Crystal record: MgCdTeSe (Cm)

This crystal was built from MgPbSe2 (C2/m; itself made from PbSe by substitution) by replacing Pb by Cd, then making a 2 + 2 superlattice of Se and Te (001) planes ({311} on the underlying cubic axes).

VASP relaxed the cell in r2SCAN, with PBE PAW potentials (Mg, Se, Cd, Te), a 450 eV cutoff, Gaussian smearing of 0.1 eV. That geometry also served for TASK (VASP). A copy was also relaxed with PBEsol (VASP).

Computing times, on virtual CPUs of a shared Intel Xeon server
Method | k-points | One run
r2SCAN (VASP) | 9×5×9 | not given
r2SCAN (GPAW) | 9×5×9 | 6.8 min on 8 CPUs
PBEsol (VASP) | 9×5×9 | not given
TASK (VASP) | 9×5×9 | not given
HSE06 (VASP) | 8×6×8 | not given
One run is the wall time to compute the 8-atom cell from scratch, at fixed geometry with those k-points, plus any analysis of its bands, orbitals and charges, which differs between methods. HSE06 (VASP) takes its exact exchange from every second k-point along each axis.

Spin-orbit coupling is left out of the properties listed below, though the crystal holds Te. TASK is a meta-GGA for band gaps, whose exchange depends strongly on the kinetic energy density, with LDA correlation. The density of states is a broadened average over interpolated bands, and can be 20% or more from the value at the Fermi level itself.

The crystal is monoclinic, Cm (No. 8), with a = 13.601 Å, b = 4.093 Å, c = 7.185 Å, β = 100.0°. Its sites are Mg 2a (0.8768, 0, 0.626), 2a (0.1124, 0, 0.405); Te 2a (0.0009, 0, 0.004), 2a (0.7460, 0, 0.252); Se 2a (0.5012, 0, 0.517), 2a (0.2529, 0, 0.719); Cd 2a (0.3724, 0, 0.122), 2a (0.6374, 0, 0.854).

Property | Method and value
Band gap (eV) | r2SCAN gives 0.00, PBEsol gives 0.00, TASK gives 0.25
Formation energy (eV/atom) | r2SCAN gives −0.841, PBEsol gives −0.681
Volume per atom (Å³) | r2SCAN gives 24.62, PBEsol gives 23.97
Density of states within 0.4 eV of E_F (states/eV per atom) | r2SCAN gives 0.07, PBEsol gives 0.14

It has no band gap in r2SCAN, and the states at the Fermi level are mainly Te p and Cd s. It has none in HSE06 either. The machine-learned potential MACE-MPA-0 has no result, as it relaxes the crystal to another structure.